Crystal record: Au2SiBi2 (P21/m)

Au2SiBi2 was modelled from Au2SnBi2 (P21/m) by replacing Sn by Si.

Our DFT code relaxed the cell in PBEsol, with our DFT code's soft PAW datasets, plane waves to 420 eV, Gaussian smearing of 0.1 eV. A copy was also relaxed with the hybrid HSE06 (our DFT code), the machine-learned potential PET-OMAD-S and r2SCAN (our DFT code).

Computing times, on virtual CPUs of a shared AMD EPYC server
Method | k-points | One run
PBEsol (our DFT code) | 6×7×3 | 58 s on 1 CPU
r2SCAN (our DFT code) | 6×7×3 | 48 s on 1 CPU
HSE06 (our DFT code) | 6×7×3 | 64 s on 6 CPUs
PET-OMAD-S | n/a | under 1 s on 1 CPU
One run is the wall time to compute the 10-atom cell from scratch, at fixed geometry with those k-points, plus any analysis of its bands, orbitals and charges, which differs between methods.

HSE06 tends to make a metal's bands too wide and its moments too large, so a GGA is often nearer to measurement. The density of states is a broadened average over interpolated bands, and can be 20% or more from the value at the Fermi level itself.

The crystal is monoclinic, P21/m (No. 11), with a = 5.753 Å, b = 3.885 Å, c = 10.840 Å, β = 94.7°. Its sites are Si 2e (0.151, 1/4, 0.7133); Au 2e (0.148, 3/4, 0.4521), 2e (0.804, 1/4, 0.1458); Bi 2e (0.480, 1/4, 0.3546), 2e (0.265, 1/4, 0.0504).

Property | PBEsol | HSE06 | PET-OMAD-S | r2SCAN
Formation energy (eV/atom) | 0.062 | 0.131 | 0.058 | 0.116
Volume per atom (Å³) | 24.15 | 25.14 | 24.06 | 25.15
Bulk modulus (GPa) | 65 | n/a | 54 | 55
Density of states within 0.4 eV of E_F (states/eV per atom) | 0.44 | 0.30 | n/a | 0.37
Shear modulus (GPa) | 10 | n/a | 8 | 13
Debye temperature from elasticity (K) | 110 | n/a | 96 | 125

It has no band gap in PBEsol, and the states at the Fermi level are mainly Bi p and Si p. It has none in HSE06 either. SG4 in the program VASP has no result, as it relaxes the crystal to another structure.

At 0 K, PBEsol finds no imaginary vibration at the zone centre. In PBEsol it is unstable against its elements.